FePd4Si2 (R-3m)

FePd4Si2 was built from FeRh4Si2 (R-3m) by replacing Rh by Pd.

How was it computed?
Structure relaxed by PBEsol in the program VASP. Relaxed separately: the machine-learned potential PET-OMat-S.

Computing times, on virtual CPUs of a shared Intel Xeon server
Method | k-points | One run
PBEsol (VASP) | 11×11×11 | not given
PET-OMat-S | n/a | under 1 s on 1 CPU
PBEsol+DMFT (w2dynamics) | 10×10×10 | 20 min on 8 CPUs
One run is the wall time to compute the 7-atom cell from scratch, at fixed geometry with those k-points, plus any analysis of its bands, orbitals and charges, which differs between methods. DMFT's k-points and times are for primitive cells, which can have fewer atoms, and one run covers its bands and all the iterations of its loop.

A machine-learned potential finds that this structure, once disturbed, distorts and gains at least 88 meV per atom. The anisotropy is the energy with the spins across an axis, as a mean over such directions, less that with them along it. Here that axis is the crystal's main axis of symmetry. It is the spin-orbit part alone, with no dipolar or shape energy, for a perfectly ordered crystal at 0 K, from the magnetic force theorem on a finer k-mesh than the one listed (in the first method, 18×18×18). In tests on 17 metals, PBEsol gave the measured sign for 16, but came within a factor of two for only 10. Bulk FePd4Si2 was computed with parallel spins. At its relaxed geometry under PBEsol, one antiparallel start ends about 70 meV per magnetic atom higher, and no other order was tried.

Where are the atoms?
data_FePd4Si2
_symmetry_space_group_name_H-M 'R-3m'
_symmetry_Int_Tables_number 166
_cell_length_a 4.119
_cell_length_b 4.119
_cell_length_c 19.982
_cell_angle_alpha 90
_cell_angle_beta 90
_cell_angle_gamma 120
loop_
_atom_site_label
_atom_site_fract_x
_atom_site_fract_y
_atom_site_fract_z
Si1 0 0 0.255
Fe1 0 0 0
Pd1 0 0 0.1309
Pd2 0 0 0.3895

What is known of its stability?
At 0 K, PET-OMat-S finds it unstable, with imaginary vibration in a supercell of 28 atoms (down to 35i cm⁻¹).

What does the calculation predict?
Property | Method and value
Formation energy (eV/atom) | PBEsol gives −0.445, PET-OMat-S gives −0.410
Spin moment per atom (μB) | PBEsol gives 0.38
Volume per atom (Å³) | PBEsol gives 13.98, PET-OMat-S gives 14.63
Magnetocrystalline anisotropy (positive for an easy axis), in meV/atom | PBEsol gives 0.094

It has no band gap in PBEsol, and the states at the Fermi level are mainly Fe d and Pd d. Dynamical mean-field theory (PBEsol+DMFT in w2dynamics; U = 6.6 eV and J = 0.82 eV on Fe d; U = 5.1 eV and J = 0.7 eV on Pd d) describes the paramagnet at 600 K. Such results depend on U and J. The paramagnet is a metal whose carriers scatter strongly off the large moments of Fe, so no mass enhancement is given. It has unscreened d moments of up to 2.6 μB.